Crystal record: In2SbTe3 (P-3m1)

In2SbTe3 was built from Bi2SbTe3 (P-3m1) by replacing Bi by In.

The geometry is from r2SCAN+rVV10 (VASP, 450 eV cutoff) under symmetry constraints. Single-point runs followed with BEEF-vdW (VASP). Values from rev-vdW-DF2 (VASP) follow a separate relaxation.

Computing times, on virtual CPUs of a shared Intel Xeon server
Method | k-points | One run
r2SCAN+rVV10 (VASP) | 9×9×2 | 5.6 min on 16 CPUs
rev-vdW-DF2 (VASP) | 9×9×2 | 5.1 min on 16 CPUs
BEEF-vdW (VASP) | 9×9×2 | 7.6 min on 2 CPUs
r2SCAN (VASP) | 9×9×2 | 22 min on 4 CPUs
HSE06 (VASP) | 5×5×1 | 7.4 min on 16 CPUs
HSE03 (VASP) | 5×5×1 | 9 min on 16 CPUs
One run is the wall time to compute the 12-atom cell from scratch, at fixed geometry with those k-points, plus any analysis of its bands, orbitals and charges, which differs between methods.

BEEF-vdW is a GGA with nonlocal correlation for dispersion forces, fitted with surface chemistry in mind. The density of states is a broadened average over interpolated bands, and can be 20% or more from the value at the Fermi level itself.

Property | r2SCAN+rVV10 | rev-vdW-DF2 | BEEF-vdW
Formation energy (eV/atom) | −0.320 | −0.216 | n/a
Volume per atom (Å³) | 31.03 | 30.97 | n/a
Density of states within 0.4 eV of E_F (states/eV per atom) | 0.22 | 0.33 | 0.28

It has no band gap in r2SCAN+rVV10.

The crystal is trigonal (P-3m1). Its primitive cell in POSCAR format:
In2SbTe3
1.0
0 3.694 2.1328
0 -3.694 2.1328
23.634 0 0
Sb Te In
2 6 4
Direct
0.3333 0.6667 0.5326
0.6667 0.3333 0.4674
0 0 0.3594
0 0 0.6406
0.3333 0.6667 0.066
0.6667 0.3333 0.934
0.3333 0.6667 0.7864
0.6667 0.3333 0.2136
0 0 0.1284
0 0 0.8716
0.3333 0.6667 0.293
0.6667 0.3333 0.707